Relaxed structures: Cu2NiSnO4

In Cu2NiSnO4, every Sn atom was replaced by Si, Zr or Pb. Each began in the structure of Cu2NiSnO4, and the atoms and the lattice relaxed within its symmetry.

Cu2NiSnO4 (P2/m), spin-polarized, relaxed in revPBE0:
{"group": "P2/m", "cell": {"a": 5.405, "b": 3.183, "c": 6.082, "beta": 108.01}, "sites": [["Cu", "1a", 0, 0, 0], ["Cu", "1e", 0.5, 0.5, 0], ["Ni", "1f", 0, 0.5, 0.5], ["O", "2m", 0.1133, 0, 0.3227], ["O", "2n", 0.4006, 0.5, 0.6808], ["Sn", "1g", 0.5, 0, 0.5]]}

Cu2NiSiO4 (P2/m), spin-polarized, relaxed in PBEsol:
{"group": "P2/m", "cell": {"a": 5.07, "b": 2.793, "c": 5.891, "beta": 108.29}, "sites": [["Cu", "1a", 0, 0, 0], ["Cu", "1e", 0.5, 0.5, 0], ["Ni", "1f", 0, 0.5, 0.5], ["O", "2m", 0.1485, 0, 0.3278], ["O", "2n", 0.4205, 0.5, 0.671], ["Si", "1g", 0.5, 0, 0.5]]}

Cu2NiZrO4 (P2/m), spin-polarized, relaxed in PBEsol:
{"group": "P2/m", "cell": {"a": 5.158, "b": 3.215, "c": 5.99, "beta": 105.15}, "sites": [["Cu", "1a", 0, 0, 0], ["Cu", "1e", 0.5, 0.5, 0], ["Ni", "1f", 0, 0.5, 0.5], ["O", "2m", 0.0982, 0, 0.3145], ["O", "2n", 0.3965, 0.5, 0.6862], ["Zr", "1g", 0.5, 0, 0.5]]}

Cu2NiZrO4 (P2/m), spin-polarized, relaxed in revPBE0:
{"group": "P2/m", "cell": {"a": 5.405, "b": 3.251, "c": 6.043, "beta": 106.85}, "sites": [["Cu", "1a", 0, 0, 0], ["Cu", "1e", 0.5, 0.5, 0], ["Ni", "1f", 0, 0.5, 0.5], ["O", "2m", 0.1091, 0, 0.3202], ["O", "2n", 0.4005, 0.5, 0.6815], ["Zr", "1g", 0.5, 0, 0.5]]}

Cu2NiZrO4 (P2/m), spin-polarized, relaxed in HSE06:
{"group": "P2/m", "cell": {"a": 5.361, "b": 3.236, "c": 6.012, "beta": 106.69}, "sites": [["Cu", "1a", 0, 0, 0], ["Cu", "1e", 0.5, 0.5, 0], ["Ni", "1f", 0, 0.5, 0.5], ["O", "2m", 0.1077, 0, 0.3196], ["O", "2n", 0.3994, 0.5, 0.682], ["Zr", "1g", 0.5, 0, 0.5]]}

Cu2NiPbO4 (P2/m), spin-polarized, not the ground state, relaxed in PBEsol:
{"group": "P2/m", "cell": {"a": 5.542, "b": 3.267, "c": 6.01, "beta": 108.13}, "sites": [["Cu", "1a", 0, 0, 0], ["Cu", "1e", 0.5, 0.5, 0], ["Ni", "1f", 0, 0.5, 0.5], ["O", "2m", 0.0835, 0, 0.3169], ["O", "2n", 0.364, 0.5, 0.6877], ["Pb", "1g", 0.5, 0, 0.5]]}

Cu2NiPbO4 (P2/m), spin-polarized, not the ground state, relaxed in HSE06:
{"group": "P2/m", "cell": {"a": 5.483, "b": 3.294, "c": 6.093, "beta": 108.49}, "sites": [["Cu", "1a", 0, 0, 0], ["Cu", "1e", 0.5, 0.5, 0], ["Ni", "1f", 0, 0.5, 0.5], ["O", "2m", 0.0993, 0, 0.3199], ["O", "2n", 0.3845, 0.5, 0.6843], ["Pb", "1g", 0.5, 0, 0.5]]}

Cu2NiPbO4 (P2/m), held on the lattice of Cu2NiSnO4, spin-polarized, relaxed in r2SCAN:
{"group": "P2/m", "cell": {"a": 5.331, "b": 3.157, "c": 6.043, "beta": 107.75}, "sites": [["Cu", "1a", 0, 0, 0], ["Cu", "1e", 0.5, 0.5, 0], ["Ni", "1f", 0, 0.5, 0.5], ["O", "2m", 0.0887, 0, 0.3148], ["O", "2n", 0.3755, 0.5, 0.6905], ["Pb", "1g", 0.5, 0, 0.5]]}

Cu2NiPbO4 (P2/m), held on the lattice of Cu2NiSnO4, spin-polarized, relaxed in PBEsol:
{"group": "P2/m", "cell": {"a": 5.309, "b": 3.156, "c": 6.014, "beta": 107.64}, "sites": [["Cu", "1a", 0, 0, 0], ["Cu", "1e", 0.5, 0.5, 0], ["Ni", "1f", 0, 0.5, 0.5], ["O", "2m", 0.0792, 0, 0.3141], ["O", "2n", 0.3678, 0.5, 0.6916], ["Pb", "1g", 0.5, 0, 0.5]]}

Cu2NiPbO4 (P2/m), held on the lattice of Cu2NiSnO4, spin-polarized, relaxed in HSE06:
{"group": "P2/m", "cell": {"a": 5.369, "b": 3.166, "c": 6.051, "beta": 107.96}, "sites": [["Cu", "1a", 0, 0, 0], ["Cu", "1e", 0.5, 0.5, 0], ["Ni", "1f", 0, 0.5, 0.5], ["O", "2m", 0.0968, 0, 0.3176], ["O", "2n", 0.382, 0.5, 0.6875], ["Pb", "1g", 0.5, 0, 0.5]]}
